Relaxed structures: Ca4BiTe2Br

In Ca4BiTe2Br, a fraction x of the Bi atoms was replaced by Sb. Every composition used one cell of 16 atoms with 2 of these sites, and the atoms and the lattice relaxed.

Ca4BiTe2Br (Cccm), relaxed in r2SCAN (VASP):
{"group": "Cccm", "cell": {"a": 9.027, "b": 12.682, "c": 9.048}, "sites": [["Bi", "4a", 0, 0, 0.25], ["Br", "4f", 0.25, 0.25, 0.5], ["Ca", "8h", 0, 0.2454, 0.25], ["Ca", "8l", 0.2428, 0.003, 0], ["Te", "4b", 0, 0.5, 0.25], ["Te", "4e", 0.25, 0.25, 0]]}

Ca4BiTe2Br (Cccm), relaxed in WC (GPAW):
{"group": "Cccm", "cell": {"a": 8.911, "b": 12.524, "c": 8.939}, "sites": [["Bi", "4a", 0, 0, 0.25], ["Br", "4f", 0.25, 0.25, 0.5], ["Ca", "8h", 0, 0.2461, 0.25], ["Ca", "8l", 0.2441, 0.0023, 0], ["Te", "4b", 0, 0.5, 0.25], ["Te", "4e", 0.25, 0.25, 0]]}

Ca8BiSbTe4Br2 (C222), relaxed in PBEsol (VASP):
{"group": "C222", "cell": {"a": 8.883, "b": 12.479, "c": 8.904}, "sites": [["Bi", "2d", 0, 0, 0.5], ["Br", "4k", 0.25, 0.25, 0.2489], ["Ca", "4g", 0, 0.2438, 0], ["Ca", "4h", 0, 0.2468, 0.5], ["Ca", "8l", 0.2424, 0.002, 0.7523], ["Sb", "2a", 0, 0, 0], ["Te", "2b", 0, 0.5, 0], ["Te", "2c", 0, 0.5, 0.5], ["Te", "4k", 0.25, 0.25, 0.7504]]}

Ca8BiSbTe4Br2 (C222), relaxed in WC (GPAW):
{"group": "C222", "cell": {"a": 8.89, "b": 12.488, "c": 8.911}, "sites": [["Bi", "2d", 0, 0, 0.5], ["Br", "4k", 0.25, 0.25, 0.2487], ["Ca", "4g", 0, 0.2436, 0], ["Ca", "4h", 0, 0.2469, 0.5], ["Ca", "8l", 0.2423, 0.0021, 0.7525], ["Sb", "2a", 0, 0, 0], ["Te", "2b", 0, 0.5, 0], ["Te", "2c", 0, 0.5, 0.5], ["Te", "4k", 0.25, 0.25, 0.7504]]}

Ca4SbTe2Br (Cccm), relaxed in PBEsol (VASP):
{"group": "Cccm", "cell": {"a": 8.864, "b": 12.447, "c": 8.877}, "sites": [["Br", "4f", 0.25, 0.25, 0.5], ["Ca", "8h", 0, 0.2445, 0.25], ["Ca", "8l", 0.2409, 0.0018, 0], ["Sb", "4a", 0, 0, 0.25], ["Te", "4b", 0, 0.5, 0.25], ["Te", "4e", 0.25, 0.25, 0]]}
